Relaxed structures: Ga2AlAsSb2

Shear strain was applied to Ga2AlAsSb2 between [001] and [100]. The strain is the decrease of the right angle between them, in hundredths of a radian. Indices refer to the conventional cell of the ordered crystal (Imm2). On the tetragonal axes of the simpler crystal in which Al and Ga aren't told apart, [001] is of the type <001> and [100] is of the type <100>. Only the atoms relaxed in the strained cells.

Ga2AlAsSb2 (Imm2), relaxed in optB88-vdW (SIESTA):
{"group": "Imm2", "cell": {"a": 4.306, "b": 4.321, "c": 18.185}, "sites": [["Al", "2a", 0, 0, 0.6588], ["As", "2b", 0, 0.5, 0.0842], ["Ga", "2a", 0, 0, 0.0075], ["Ga", "2a", 0, 0, 0.3333], ["Sb", "2b", 0, 0.5, 0.4202], ["Sb", "2b", 0, 0.5, 0.7459]]}

Ga2AlAsSb2 (Imm2), +1.5% shear strain between [001] and [100], relaxed in PBE (VASP):
{"group": "Cm", "cell": {"a": 18.547, "b": 4.3, "c": 4.29, "beta": 102.51}, "sites": [["Al", "2a", 0.3413, 0, 0.3436], ["As", "2a", 0.416, 0, 0.9157], ["Ga", "2a", 0.1665, 0.5, 0.6684], ["Ga", "2a", 0.4925, 0.5, 0.9928], ["Sb", "2a", 0.0797, 0, 0.5771], ["Sb", "2a", 0.2538, 0.5, 0.2525]]}

Ga2AlAsSb2 (Imm2), +1.5% shear strain between [001] and [100], relaxed in optB88-vdW (SIESTA):
{"group": "Cm", "cell": {"a": 18.626, "b": 4.321, "c": 4.307, "beta": 102.51}, "sites": [["Al", "2a", 0.3411, 0, 0.343], ["As", "2a", 0.4158, 0, 0.915], ["Ga", "2a", 0.1666, 0.5, 0.6688], ["Ga", "2a", 0.4925, 0.5, 0.9932], ["Sb", "2a", 0.0798, 0, 0.5773], ["Sb", "2a", 0.2541, 0.5, 0.2528]]}

Ga2AlAsSb2 (Imm2), +3% shear strain between [001] and [100], relaxed in PBE (VASP):
{"group": "Cm", "cell": {"a": 18.486, "b": 4.3, "c": 4.29, "beta": 101.69}, "sites": [["Al", "2a", 0.3413, 0, 0.3458], ["As", "2a", 0.4161, 0, 0.9155], ["Ga", "2a", 0.1665, 0.5, 0.6702], ["Ga", "2a", 0.4925, 0.5, 0.9931], ["Sb", "2a", 0.0798, 0, 0.5744], ["Sb", "2a", 0.2539, 0.5, 0.251]]}

Ga2AlAsSb2 (Imm2), +3% shear strain between [001] and [100], relaxed in optB88-vdW (SIESTA):
{"group": "Cm", "cell": {"a": 18.564, "b": 4.321, "c": 4.307, "beta": 101.69}, "sites": [["Al", "2a", 0.3411, 0, 0.3461], ["As", "2a", 0.4158, 0, 0.9154], ["Ga", "2a", 0.1666, 0.5, 0.6703], ["Ga", "2a", 0.4925, 0.5, 0.993], ["Sb", "2a", 0.0799, 0, 0.5742], ["Sb", "2a", 0.2541, 0.5, 0.251]]}

Ga2AlAsSb2 (Imm2), +4.5% shear strain between [001] and [100], relaxed in PBE (VASP):
{"group": "Cm", "cell": {"a": 18.426, "b": 4.3, "c": 4.291, "beta": 100.87}, "sites": [["Al", "2a", 0.3413, 0, 0.3479], ["As", "2a", 0.4161, 0, 0.9151], ["Ga", "2a", 0.1664, 0.5, 0.6719], ["Ga", "2a", 0.4924, 0.5, 0.9936], ["Sb", "2a", 0.0798, 0, 0.5721], ["Sb", "2a", 0.2539, 0.5, 0.2495]]}

Ga2AlAsSb2 (Imm2), +4.5% shear strain between [001] and [100], relaxed in optB88-vdW (SIESTA):
{"group": "Cm", "cell": {"a": 18.504, "b": 4.321, "c": 4.308, "beta": 100.87}, "sites": [["Al", "2a", 0.3411, 0, 0.3482], ["As", "2a", 0.4158, 0, 0.915], ["Ga", "2a", 0.1666, 0.5, 0.672], ["Ga", "2a", 0.4925, 0.5, 0.9935], ["Sb", "2a", 0.0799, 0, 0.5718], ["Sb", "2a", 0.2542, 0.5, 0.2495]]}
